Orthorhombic Mn4NiP from first principles

The starting structure is that of Hf4NiP (P4/mcc), with Hf replaced by Mn.

VASP relaxed the atoms and the lattice in PBE, with PBE PAW potentials (P, Mn_pv, Ni_pv), a 520 eV cutoff, Gaussian smearing of 0.1 eV and 6×5×3 k-points along the computed cell's own vectors. The spins are collinear and spin–orbit coupling is left out, so no moment has an orbital part. An atom's moment is the part within a sphere round it, so the atoms' moments needn't add up to the cell's. In a test, such moments on V to Ni lay typically 0.2 to 0.4 μB from measured ordered moments. In a test, a search of spin orders like the one below ended with antiparallel spins for three in four known antiferromagnets, and with parallel ones for seven in eight ferromagnets.

Computing times, on virtual CPUs of a shared server
Method | k-points | Work | Runs | Total CPU time
PBE (VASP) | 6×5×3 | 1 cell of 24 atoms, relaxed | 14 | 12 h
A total includes any relaxation, mostly from another method's geometry, and further runs for band edges, spin states, other properties or references, whose cells and meshes can differ.

The PBE formation energy is against the pure elements, each relaxed by the same method, and has no fitted corrections. In a test on known compounds, such values lay typically 0.05 eV per atom from measured enthalpies, and over 0.18 in one case of ten. It doesn't show whether the crystal is stable against other compounds.

The crystal is orthorhombic (Pccm). Its 24-atom cell in extended XYZ format, in Å:
24
Lattice="0 0 4.6955 5.5452 0 0 0 10.5935 0" pbc="T T T"
P 2.773 2.648 1.174
P 2.773 2.648 3.522
P 2.773 7.945 1.174
P 2.773 7.945 3.522
Mn 0.887 3.399 2.348
Mn 4.658 1.898 2.348
Mn 3.516 4.516 2.348
Mn 2.029 0.78 2.348
Mn 0.887 1.898 0
Mn 4.658 3.399 0
Mn 3.516 0.78 0
Mn 2.029 4.516 0
Mn 0.887 8.695 2.348
Mn 4.658 7.195 2.348
Mn 3.516 9.813 2.348
Mn 2.029 6.077 2.348
Mn 0.887 7.195 0
Mn 4.658 8.695 0
Mn 3.516 6.077 0
Mn 2.029 9.813 0
Ni 0 0 1.174
Ni 0 0 3.522
Ni 0 5.297 1.174
Ni 0 5.297 3.522

Spin moments in μB, in the same order of atoms:
PBE: 0.00 0.00 0.00 0.00 2.43 −2.43 0.63 −0.63 −2.43 2.43 −0.63 0.63 −2.43 2.43 −0.63 0.63 2.43 −2.43 0.63 −0.63 −0.57 −0.57 0.57 0.57

Property | Method and value
Net spin moment of the 24-atom cell | PBE gives 0.00 μB
Formation energy | PBE gives −0.043 eV/atom
Volume | PBE gives 11.49 Å³ per atom

In PBE the state given has antiparallel spins that cancel, and no gap or one of under 0.1 eV. Its spins started with sizes of 4 μB on Mn and 1.5 μB on Ni. The cell was doubled to hold this order. The crystal was first relaxed from a start with parallel spins, and two other patterns of signs were then tried at that geometry. The lower lay 30 meV per atom of Mn or Ni below the first state, so it was relaxed in its turn and is the one given. The first had parallel spins, with a net moment of 19.83 μB for this cell. An order that wasn't tried may lie lower. The relaxation kept the symmetry of the atoms and their starting spins. Any distortions of under 0.02 Å were then averaged out. The crystal started in the space group P4/mcc and ended in Pccm. That change may belong to this one state at 0 K, and need not be seen in a sample.